Relaxed structures: H3Sn2PCO3Cl2

In H3Sn2PCO3Cl2, one C atom in 4 was replaced by N, Si or As. All runs used one cell of 48 atoms, in which the atoms and the lattice relaxed.

H3Sn2PCO3Cl2 (P-1), relaxed in r2SCAN+rVV10:
{"group": "P-1", "cell": {"a": 4.699, "b": 6.059, "c": 13.562, "alpha": 80.9, "beta": 89.0, "gamma": 89.81}, "sites": [["C", "2i", 0.2589, 0.9849, 0.7175], ["Cl", "2i", 0.2096, 0.3326, 0.1029], ["Cl", "2i", 0.2206, 0.7489, 0.4702], ["H", "2i", 0.0283, 0.9673, 0.714], ["H", "2i", 0.3444, 0.8458, 0.7695], ["H", "2i", 0.3522, 0.9883, 0.6431], ["O", "2i", 0.2043, 0.2338, 0.866], ["O", "2i", 0.2192, 0.4367, 0.6851], ["O", "2i", 0.3438, 0.7259, 0.2318], ["P", "2i", 0.3283, 0.2412, 0.7602], ["Sn", "2i", 0.1859, 0.4378, 0.3665], ["Sn", "2i", 0.2121, 0.7569, 0.0688]]}

N substituting for C in H3Sn2PCO3Cl2 (P-1), 1 in 4, relaxed in r2SCAN+rVV10:
48
Lattice="-4.5435 5.9544 0.0083 -4.9143 -6.1984 0.0334 0.0492 -4.0433 13.2122" pbc="T T T"
Sn -3.964 -1.552 0.666
Sn -8.541 -1.317 0.896
Cl -3.587 2.251 1.305
Cl -4.121 -4.183 1.566
O -5.827 -1.432 1.734
O -1.053 -1.12 1.684
O -3.17 -1.375 2.983
H -6.322 1.169 3.009
O -7.866 -1.373 3.135
P -1.643 -1.067 3.094
H -1.76 1.31 3.112
P -6.313 -1.205 3.165
C -5.888 0.437 3.692
H -4.8 0.524 3.682
C -1.379 0.545 3.787
H -5.217 -5.518 3.937
O -1.062 -2.121 4.048
O -5.775 -2.227 4.168
Sn -3.802 -2.864 4.625
H -6.251 0.606 4.706
Sn -3.654 3.3 4.743
H -1.856 0.61 4.764
Cl -3.936 -6.798 6.249
Cl -3.661 -0.824 6.201
Cl -5.469 2.339 7.04
Cl -5.908 -3.723 7.104
Sn -5.6 -1.537 8.322
Sn -0.918 -1.466 8.31
H -3.142 -4.919 8.526
H -7.838 -4.861 8.631
O -8.436 -2.273 9.111
O -3.675 -2.098 9.051
C -3.51 -4.76 9.54
H -4.593 -4.879 9.552
N -7.966 -4.788 9.645
H -3.976 1.04 9.911
H -7.27 -5.382 10.122
P -3.123 -3.106 10.058
O -1.573 -2.901 10.089
H -3.05 -5.472 10.227
P -7.764 -3.079 10.191
O -6.267 -2.879 10.196
O -8.401 -3.084 11.549
O -3.585 -2.878 11.499
Cl -5.191 0.164 11.57
Cl -5.878 -6.387 11.785
Sn -0.988 -2.796 12.316
Sn -5.322 -2.75 12.767

N substituting for C in H3Sn2PCO3Cl2 (P-1), 1 in 4, relaxed in rVV10:
48
Lattice="-4.5782 5.9586 0.0085 -4.9757 -6.221 0.0447 0.0267 -4.0631 13.3149" pbc="T T T"
Sn -3.95 -1.557 0.657
Sn -8.578 -1.366 0.884
Cl -3.608 2.153 1.364
Cl -4.091 -4.293 1.592
O -5.894 -1.42 1.732
O -1.082 -1.098 1.662
O -3.201 -1.364 3.003
P -1.648 -1.073 3.104
H -6.34 1.167 3.093
H -6.706 -4.898 3.217
O -7.935 -1.376 3.18
P -6.362 -1.226 3.198
C -5.913 0.417 3.77
H -4.819 0.495 3.766
C -1.362 0.538 3.842
H -5.255 -5.566 4.018
O -1.077 -2.17 4.05
O -5.83 -2.297 4.186
Sn -3.802 -2.923 4.665
H -6.286 0.565 4.791
H -1.853 0.587 4.821
Sn -3.644 3.263 4.79
Cl -3.94 -6.787 6.331
Cl -3.693 -0.818 6.287
Cl -6.022 -3.812 7.133
Cl -5.494 2.266 7.064
Sn -5.721 -1.544 8.326
Sn -0.96 -1.462 8.339
H -3.237 -4.894 8.518
H -7.997 -4.899 8.727
O -3.744 -2.05 9.142
O -8.518 -2.251 9.227
H -4.673 -4.895 9.587
C -3.585 -4.767 9.551
N -8.127 -4.828 9.752
H -4.097 1.05 9.998
P -3.18 -3.112 10.117
O -1.61 -2.919 10.134
H -3.102 -5.497 10.212
H -7.44 -5.441 10.241
P -7.873 -3.094 10.321
O -6.349 -2.936 10.325
O -3.616 -2.927 11.599
O -8.5 -3.103 11.703
Cl -5.369 0.19 11.702
Cl -6.002 -6.322 11.832
Sn -1.095 -2.764 12.456
Sn -5.471 -2.758 12.83

As substituting for C in H3Sn2PCO3Cl2 (P-1), 1 in 4, spin-polarized, relaxed in r2SCAN+rVV10:
48
Lattice="-4.7061 6.2612 0.1384 -4.7226 -6.2416 -0.1277 0.191 -3.8982 13.3703" pbc="T T T"
Sn -8.416 -1.307 0.908
Sn -3.71 -1.313 0.908
Cl -3.723 -3.817 1.328
Cl -3.694 2.431 1.469
O -5.642 -1.145 1.808
O -0.911 -1.069 1.771
H -6.315 -4.795 2.982
O -3.037 -1.148 3.044
O -7.744 -1.195 3.117
H -6.297 1.39 3.129
P -6.197 -0.985 3.226
P -1.501 -0.929 3.179
C -5.904 -5.536 3.668
H -4.821 -5.411 3.733
C -5.859 0.66 3.812
H -4.776 0.792 3.838
O -5.679 -2.027 4.219
O -0.972 -1.976 4.161
Sn -3.772 -2.767 4.847
H -6.266 0.788 4.816
H -1.616 0.823 4.789
Sn -3.782 3.621 4.981
Cl -3.588 -0.625 6.255
Cl -8.286 -0.523 6.254
Cl -5.348 -3.776 6.955
Cl -0.965 -3.277 7.121
Sn -5.439 -1.426 8.233
Sn -5.51 -7.35 8.319
H -3.038 1.538 8.372
H -2.747 -4.725 8.783
O -3.563 -1.954 9.099
H -4.974 0.316 9.091
O -8.292 -1.606 9.262
As -3.858 1.529 9.637
H -4.258 -4.76 9.722
C -3.188 -4.547 9.764
P -2.986 -2.836 10.202
P -7.749 -2.62 10.27
O -6.194 -2.48 10.336
O -1.469 -2.48 10.32
H -2.93 0.644 10.432
H -2.724 -5.192 10.511
O -3.581 -2.581 11.593
O -8.274 -2.431 11.699
Cl -5.576 -6.095 12.007
Cl -5.503 0.089 12.251
Sn -5.485 -2.423 12.527
Sn -0.823 -2.338 12.526

As substituting for C in H3Sn2PCO3Cl2 (P-1), 1 in 4, spin-polarized, relaxed in rVV10:
48
Lattice="-4.7477 6.1593 0.217 -4.7824 -6.1535 -0.2079 0.1903 -3.673 13.5602" pbc="T T T"
Sn -8.454 -1.267 0.895
Sn -3.697 -1.305 0.898
Cl -3.732 -3.881 1.312
Cl -3.679 2.289 1.487
O -5.693 -1.071 1.803
O -0.919 -1 1.771
H -6.377 -4.66 3.002
O -3.045 -1.126 3.096
O -7.802 -1.156 3.153
P -1.486 -0.901 3.215
H -6.346 1.453 3.201
P -6.235 -0.942 3.253
C -5.948 -5.416 3.671
H -4.86 -5.282 3.725
C -5.898 0.711 3.874
H -4.81 0.85 3.9
O -5.712 -2.016 4.241
O -0.951 -1.989 4.182
Sn -3.749 -2.708 4.948
H -6.309 0.814 4.886
H -1.595 0.823 4.884
Sn -3.752 3.54 5.152
Cl -3.6 -0.477 6.34
Cl -8.326 -0.439 6.35
Cl -5.494 -3.741 7.042
Cl -0.987 -3.225 7.171
Sn -5.636 -7.102 8.28
Sn -5.564 -1.29 8.321
H -3.087 1.595 8.558
H -2.817 -4.549 8.889
O -3.616 -1.771 9.241
H -5.086 0.469 9.291
O -8.407 -1.371 9.424
As -3.935 1.603 9.834
H -4.32 -4.617 9.863
C -3.245 -4.395 9.888
P -3.038 -2.673 10.354
P -7.864 -2.405 10.443
O -6.285 -2.268 10.501
O -1.5 -2.315 10.471
H -2.76 -5.054 10.618
H -3.02 0.68 10.638
O -3.621 -2.433 11.78
O -8.378 -2.239 11.904
Cl -5.693 -5.692 12.159
Cl -5.565 0.403 12.492
Sn -5.577 -2.202 12.739
Sn -0.904 -2.109 12.733
